Sn2HfGeSi2N8 (Cm)

Sn2HfGeSi2N8 was built from SnGeSiN4 (Cm; itself made from Ge3N4 by substitution) by replacing 50% of the Ge by Hf in an ordered pattern.

Method
The geometry is from PBEsol (VASP, 520 eV cutoff) under symmetry constraints. Single-point runs followed with the hybrid HSE06@PBE (GPAW). Values from the machine-learned potential PET-OMat-S follow a separate relaxation.

Computing times, on virtual CPUs of a shared server
Method | k-points | One run
PBEsol (VASP) | 5×5×5 | not given
GLLB-SC (GPAW) | 5×5×5 | 4.9 min on 2 CPUs
HSE06@PBE (GPAW) | 3×3×3 | 4.2 min on 4 CPUs
PET-OMat-S | n/a | under 1 s on 1 CPU
One run is the wall time to compute the 14-atom cell from scratch, at fixed geometry with those k-points, plus any analysis of its bands, orbitals and charges, which differs between methods.

A machine-learned potential finds that this structure, once disturbed, distorts and gains at least 13 meV per atom.

Properties
Band gap (eV): PBEsol gives 1.09, HSE06@PBE gives 2.23
Formation energy (eV/atom): PBEsol gives −0.487, PET-OMat-S gives −0.357
Volume per atom (Å³): PBEsol gives 11.02, PET-OMat-S gives 11.36
Harmonic-mean electron mass (m_e): PBEsol gives 0.246

In PBEsol the gap is direct; the valence edge is mainly N p.

Stability
At 0 K, PET-OMat-S finds it unstable, with imaginary vibration at the zone centre (down to 123i cm⁻¹).

Structure
{"space_group": "Cm (No. 8)", "abc_angstrom": [10.304, 6.069, 5.998], "angles": [90, 124.64, 90], "sites": [["N", "4b", 0.1348, 0.2547, 0.14], ["N", "4b", 0.1212, 0.231, 0.6052], ["N", "2a", 0.3509, 0, 0.5989], ["N", "2a", 0.3736, 0, 0.1162], ["N", "2a", 0.8932, 0, 0.1472], ["N", "2a", 0.8755, 0, 0.6169], ["Si", "2a", 0.1196, 0, 0.3897], ["Si", "2a", 0.7527, 0, 0.2614], ["Hf", "2a", 0.1261, 0, 0.8985], ["Ge", "2a", 0.4979, 0, 0.4885], ["Sn", "4b", 0.3742, 0.2493, 0.8712]]}